Crystal record: LaZrPd2Ge2 (P-3m1)

This crystal was built from LaZrNi2Ge2 (P-3m1) by replacing Ni by Pd.

The geometry is from r2SCAN (VASP, 500 eV cutoff) under symmetry constraints. Single-point runs followed with the hybrid HSE06 (VASP). Values from PBEsol (VASP) and the machine-learned potential MACE-MPA-0 follow a separate relaxation.

Computing times, on virtual CPUs of a shared Intel Xeon server
Method | k-points | One run
r2SCAN (VASP) | 10×10×5 | not given
PBEsol (VASP) | 10×10×5 | not given
HSE06 (VASP) | 8×8×4 | not given
MACE-MPA-0 | n/a | under 1 s on 1 CPU
PBEsol+DMFT (w2dynamics) | 10×10×6 | 5.8 min on 8 CPUs
One run is the wall time to compute the 6-atom cell from scratch, at fixed geometry with those k-points, plus any analysis of its bands, orbitals and charges, which differs between methods. HSE06 (VASP) takes its exact exchange from every second k-point along each axis. DMFT's k-points and times are for primitive cells, which can have fewer atoms, and one run covers its bands and all the iterations of its loop.

HSE06 tends to make a metal's bands too wide and its moments too large, so a GGA is often nearer to measurement. The density of states is a broadened average over interpolated bands, and can be 20% or more from the value at the Fermi level itself.

The crystal is trigonal (P-3m1). Its primitive cell in extended XYZ format, in Å:
6
Lattice="4.3846 0 0 -2.1923 3.7972 0 0 0 7.268" pbc="T T T"
Pd 0 2.531 2.302
Pd 2.192 1.266 4.966
Ge 0 2.531 5.214
Ge 2.192 1.266 2.054
Zr 0 0 3.634
La 0 0 0

At 0 K, MACE-MPA-0 finds no imaginary vibration in a supercell of 24 atoms.

Method | Formation energy (eV/atom) | Volume per atom (Å³) | Bulk modulus (GPa) | Density of states at E_F (states/eV per atom)
r2SCAN | −0.957 | 20.17 | n/a | 0.45
HSE06 | n/a | n/a | n/a | 0.32
PBEsol | −0.930 | 19.56 | n/a | 0.52
MACE-MPA-0 | −0.894 | 20.44 | 98 | n/a

It has no band gap in r2SCAN. It has none in HSE06 either. VdW-DF2 in the program VASP disagrees on the volume per atom, giving 22.04 Å³. Dynamical mean-field theory (PBEsol+DMFT in w2dynamics; U = 5.1 eV and J = 0.7 eV on Pd d; no 4f states) describes the paramagnet at 600 K. Such results depend on U and J. The paramagnet is a Fermi liquid. It has a mass enhancement of 1.0 and no large unscreened d moment.